Relaxed structures: TaCr2

In TaCr2, one Cr atom in 16 was replaced by Mn or Mo. All runs used one cell of 24 atoms, in which the atoms and the lattice relaxed.

TaCr2 (Fd-3m), relaxed in HISS+SOC (our DFT code):
{"group": "Fd-3m", "origin": 2, "cell": {"a": 6.847}, "sites": [["Cr", "16d", 0, 0, 0.5], ["Ta", "8a", 0.125, 0.125, 0.125]]}

Mn substituting for Cr in TaCr2 (Fd-3m), 1 in 16, relaxed in r2SCAN (our DFT code):
{"group": "R-3m", "cell": {"a": 9.73, "c": 11.943}, "sites": [["Cr", "9d", 0, 0.5, 0.5], ["Cr", "18f", 0, 0.2503, 0], ["Cr", "18h", 0.0829, 0.1658, 0.6666], ["Mn", "3b", 0, 0, 0.5], ["Ta", "6c", 0, 0, 0.1249], ["Ta", "18h", 0.0002, 0.5001, 0.1252]]}

Mn substituting for Cr in TaCr2 (Fd-3m), 1 in 16, relaxed in PBEsol (our DFT code):
{"group": "R-3m", "cell": {"a": 9.677, "c": 11.885}, "sites": [["Cr", "9d", 0, 0.5, 0.5], ["Cr", "18f", 0, 0.2503, 0], ["Cr", "18h", 0.0829, 0.1658, 0.6666], ["Mn", "3b", 0, 0, 0.5], ["Ta", "6c", 0, 0, 0.1248], ["Ta", "18h", 0.0004, 0.5002, 0.1252]]}

Mn substituting for Cr in TaCr2 (Fd-3m), 1 in 16, relaxed in rMS-RPBEl (VASP):
{"group": "R-3m", "cell": {"a": 9.7, "c": 11.914}, "sites": [["Cr", "9d", 0, 0.5, 0.5], ["Cr", "18f", 0, 0.2503, 0], ["Cr", "18h", 0.0829, 0.1658, 0.6667], ["Mn", "3b", 0, 0, 0.5], ["Ta", "6c", 0, 0, 0.1249], ["Ta", "18h", 0.0004, 0.5002, 0.1252]]}

Mn substituting for Cr in TaCr2 (Fd-3m), 1 in 16, relaxed in HSE06 (our DFT code):
{"group": "R-3m", "cell": {"a": 9.692, "c": 11.877}, "sites": [["Cr", "9d", 0, 0.5, 0.5], ["Cr", "18f", 0, 0.25, 0], ["Cr", "18h", 0.0829, 0.1659, 0.6663], ["Mn", "3b", 0, 0, 0.5], ["Ta", "6c", 0, 0, 0.125], ["Ta", "18h", 0.0006, 0.5003, 0.8748]]}

Mn substituting for Cr in TaCr2 (Fd-3m), 1 in 16, relaxed in HISS+SOC (our DFT code):
{"group": "R-3m", "cell": {"a": 9.676, "c": 11.863}, "sites": [["Cr", "9d", 0, 0.5, 0.5], ["Cr", "18f", 0, 0.2504, 0], ["Cr", "18h", 0.0832, 0.1665, 0.6669], ["Mn", "3b", 0, 0, 0.5], ["Ta", "6c", 0, 0, 0.1247], ["Ta", "18h", 0.0002, 0.5001, 0.8748]]}

Mo substituting for Cr in TaCr2 (Fd-3m), 1 in 16, relaxed in r2SCAN (our DFT code):
{"group": "R-3m", "cell": {"a": 9.79, "c": 12.024}, "sites": [["Cr", "9d", 0, 0.5, 0.5], ["Cr", "18f", 0, 0.2493, 0], ["Cr", "18h", 0.085, 0.17, 0.6704], ["Mo", "3b", 0, 0, 0.5], ["Ta", "6c", 0, 0, 0.1236], ["Ta", "18h", 0.0029, 0.5015, 0.875]]}

Mo substituting for Cr in TaCr2 (Fd-3m), 1 in 16, relaxed in PBEsol (our DFT code):
{"group": "R-3m", "cell": {"a": 9.741, "c": 11.952}, "sites": [["Cr", "9d", 0, 0.5, 0.5], ["Cr", "18f", 0, 0.2493, 0], ["Cr", "18h", 0.0849, 0.1698, 0.6703], ["Mo", "3b", 0, 0, 0.5], ["Ta", "6c", 0, 0, 0.1237], ["Ta", "18h", 0.003, 0.5015, 0.875]]}

Mo substituting for Cr in TaCr2 (Fd-3m), 1 in 16, relaxed in rMS-RPBEl (VASP):
{"group": "R-3m", "cell": {"a": 9.757, "c": 12.005}, "sites": [["Cr", "9d", 0, 0.5, 0.5], ["Cr", "18f", 0, 0.2494, 0], ["Cr", "18h", 0.0853, 0.1705, 0.6711], ["Mo", "3b", 0, 0, 0.5], ["Ta", "6c", 0, 0, 0.1233], ["Ta", "18h", 0.0028, 0.5014, 0.875]]}

Mo substituting for Cr in TaCr2 (Fd-3m), 1 in 16, relaxed in HSE06 (our DFT code):
{"group": "R-3m", "cell": {"a": 9.737, "c": 12.002}, "sites": [["Cr", "9d", 0, 0.5, 0.5], ["Cr", "18f", 0, 0.2492, 0], ["Cr", "18h", 0.0856, 0.1712, 0.6712], ["Mo", "3b", 0, 0, 0.5], ["Ta", "6c", 0, 0, 0.1233], ["Ta", "18h", 0.0026, 0.5013, 0.875]]}

Mo substituting for Cr in TaCr2 (Fd-3m), 1 in 16, relaxed in HISS+SOC (our DFT code):
{"group": "R-3m", "cell": {"a": 9.707, "c": 11.999}, "sites": [["Cr", "9d", 0, 0.5, 0.5], ["Cr", "18f", 0, 0.2487, 0], ["Cr", "18h", 0.0858, 0.1716, 0.6714], ["Mo", "3b", 0, 0, 0.5], ["Ta", "6c", 0, 0, 0.1234], ["Ta", "18h", 0.0024, 0.5012, 0.8752]]}
